Relaxed structures: MgZn2Se3

Biaxial strain was applied to MgZn2Se3 in the (001) plane. Positive strain is tensile. The atoms and the rest of the lattice relaxed, so that the only stress is the imposed one.

MgZn2Se3 (I-4m2), relaxed in r2SCAN (VASP):
{"group": "I-4m2", "cell": {"a": 4.065, "c": 17.321}, "sites": [["Mg", "2a", 0, 0, 0], ["Se", "2d", 0, 0.5, 0.75], ["Se", "4f", 0, 0.5, 0.089], ["Zn", "4e", 0, 0, 0.3303]]}

MgZn2Se3 (I-4m2), relaxed in optPBE-vdW (VASP):
{"group": "I-4m2", "cell": {"a": 4.129, "c": 17.547}, "sites": [["Mg", "2a", 0, 0, 0], ["Se", "2d", 0, 0.5, 0.75], ["Se", "4f", 0, 0.5, 0.0879], ["Zn", "4e", 0, 0, 0.3309]]}

MgZn2Se3 (I-4m2), relaxed in WC (Quantum ESPRESSO):
{"group": "I-4m2", "cell": {"a": 4.044, "c": 17.285}, "sites": [["Mg", "2a", 0, 0, 0], ["Se", "2d", 0, 0.5, 0.75], ["Se", "4f", 0, 0.5, 0.09], ["Zn", "4e", 0, 0, 0.3299]]}

MgZn2Se3 (I-4m2), -1% biaxial strain in the (001) plane, relaxed in r2SCAN (VASP):
{"group": "I-4m2", "cell": {"a": 4.024, "c": 17.525}, "sites": [["Mg", "2a", 0, 0, 0], ["Se", "2d", 0, 0.5, 0.75], ["Se", "4f", 0, 0.5, 0.089], ["Zn", "4e", 0, 0, 0.3304]]}

MgZn2Se3 (I-4m2), -1% biaxial strain in the (001) plane, relaxed in PBEsol (VASP):
{"group": "I-4m2", "cell": {"a": 4.007, "c": 17.504}, "sites": [["Mg", "2a", 0, 0, 0], ["Se", "2d", 0, 0.5, 0.75], ["Se", "4f", 0, 0.5, 0.0899], ["Zn", "4e", 0, 0, 0.33]]}

MgZn2Se3 (I-4m2), -1% biaxial strain in the (001) plane, relaxed in optPBE-vdW (VASP):
{"group": "I-4m2", "cell": {"a": 4.088, "c": 17.759}, "sites": [["Mg", "2a", 0, 0, 0], ["Se", "2d", 0, 0.5, 0.75], ["Se", "4f", 0, 0.5, 0.0879], ["Zn", "4e", 0, 0, 0.3309]]}

MgZn2Se3 (I-4m2), -1% biaxial strain in the (001) plane, relaxed in WC (Quantum ESPRESSO):
{"group": "I-4m2", "cell": {"a": 4.003, "c": 17.498}, "sites": [["Mg", "2a", 0, 0, 0], ["Se", "2d", 0, 0.5, 0.75], ["Se", "4f", 0, 0.5, 0.09], ["Zn", "4e", 0, 0, 0.33]]}

MgZn2Se3 (I-4m2), -2% biaxial strain in the (001) plane, relaxed in r2SCAN (VASP):
{"group": "I-4m2", "cell": {"a": 3.984, "c": 17.73}, "sites": [["Mg", "2a", 0, 0, 0], ["Se", "2d", 0, 0.5, 0.75], ["Se", "4f", 0, 0.5, 0.0889], ["Zn", "4e", 0, 0, 0.3305]]}

MgZn2Se3 (I-4m2), -2% biaxial strain in the (001) plane, relaxed in PBEsol (VASP):
{"group": "I-4m2", "cell": {"a": 3.967, "c": 17.712}, "sites": [["Mg", "2a", 0, 0, 0], ["Se", "2d", 0, 0.5, 0.75], ["Se", "4f", 0, 0.5, 0.0898], ["Zn", "4e", 0, 0, 0.33]]}

MgZn2Se3 (I-4m2), -2% biaxial strain in the (001) plane, relaxed in optPBE-vdW (VASP):
{"group": "I-4m2", "cell": {"a": 4.047, "c": 17.962}, "sites": [["Mg", "2a", 0, 0, 0], ["Se", "2d", 0, 0.5, 0.75], ["Se", "4f", 0, 0.5, 0.0879], ["Zn", "4e", 0, 0, 0.3309]]}

MgZn2Se3 (I-4m2), -2% biaxial strain in the (001) plane, relaxed in WC (Quantum ESPRESSO):
{"group": "I-4m2", "cell": {"a": 3.963, "c": 17.705}, "sites": [["Mg", "2a", 0, 0, 0], ["Se", "2d", 0, 0.5, 0.75], ["Se", "4f", 0, 0.5, 0.0899], ["Zn", "4e", 0, 0, 0.33]]}

MgZn2Se3 (I-4m2), -3% biaxial strain in the (001) plane, relaxed in r2SCAN (VASP):
{"group": "I-4m2", "cell": {"a": 3.943, "c": 17.93}, "sites": [["Mg", "2a", 0, 0, 0], ["Se", "2d", 0, 0.5, 0.75], ["Se", "4f", 0, 0.5, 0.089], ["Zn", "4e", 0, 0, 0.3303]]}

MgZn2Se3 (I-4m2), -3% biaxial strain in the (001) plane, relaxed in PBEsol (VASP):
{"group": "I-4m2", "cell": {"a": 3.926, "c": 17.916}, "sites": [["Mg", "2a", 0, 0, 0], ["Se", "2d", 0, 0.5, 0.75], ["Se", "4f", 0, 0.5, 0.0898], ["Zn", "4e", 0, 0, 0.3301]]}

MgZn2Se3 (I-4m2), -3% biaxial strain in the (001) plane, relaxed in optPBE-vdW (VASP):
{"group": "I-4m2", "cell": {"a": 4.005, "c": 18.164}, "sites": [["Mg", "2a", 0, 0, 0], ["Se", "2d", 0, 0.5, 0.75], ["Se", "4f", 0, 0.5, 0.0879], ["Zn", "4e", 0, 0, 0.3309]]}

MgZn2Se3 (I-4m2), -3% biaxial strain in the (001) plane, relaxed in WC (Quantum ESPRESSO):
{"group": "I-4m2", "cell": {"a": 3.922, "c": 17.91}, "sites": [["Mg", "2a", 0, 0, 0], ["Se", "2d", 0, 0.5, 0.75], ["Se", "4f", 0, 0.5, 0.0899], ["Zn", "4e", 0, 0, 0.33]]}

MgZn2Se3 (I-4m2), -3% biaxial strain in the (001) plane, other dimensions held, relaxed in r2SCAN (VASP):
{"group": "I-4m2", "cell": {"a": 3.943, "c": 17.321}, "sites": [["Mg", "2a", 0, 0, 0], ["Se", "2d", 0, 0.5, 0.75], ["Se", "4f", 0, 0.5, 0.0888], ["Zn", "4e", 0, 0, 0.3305]]}

MgZn2Se3 (I-4m2), -3% biaxial strain in the (001) plane, other dimensions held, relaxed in PBEsol (VASP):
{"group": "I-4m2", "cell": {"a": 3.926, "c": 17.292}, "sites": [["Mg", "2a", 0, 0, 0], ["Se", "2d", 0, 0.5, 0.75], ["Se", "4f", 0, 0.5, 0.0896], ["Zn", "4e", 0, 0, 0.3302]]}

MgZn2Se3 (I-4m2), -3% biaxial strain in the (001) plane, other dimensions held, relaxed in optPBE-vdW (VASP):
{"group": "I-4m2", "cell": {"a": 4.005, "c": 17.547}, "sites": [["Mg", "2a", 0, 0, 0], ["Se", "2d", 0, 0.5, 0.75], ["Se", "4f", 0, 0.5, 0.0879], ["Zn", "4e", 0, 0, 0.3309]]}

MgZn2Se3 (I-4m2), -3% biaxial strain in the (001) plane, other dimensions held, relaxed in WC (Quantum ESPRESSO):
{"group": "I-4m2", "cell": {"a": 3.922, "c": 17.285}, "sites": [["Mg", "2a", 0, 0, 0], ["Se", "2d", 0, 0.5, 0.75], ["Se", "4f", 0, 0.5, 0.0897], ["Zn", "4e", 0, 0, 0.3301]]}
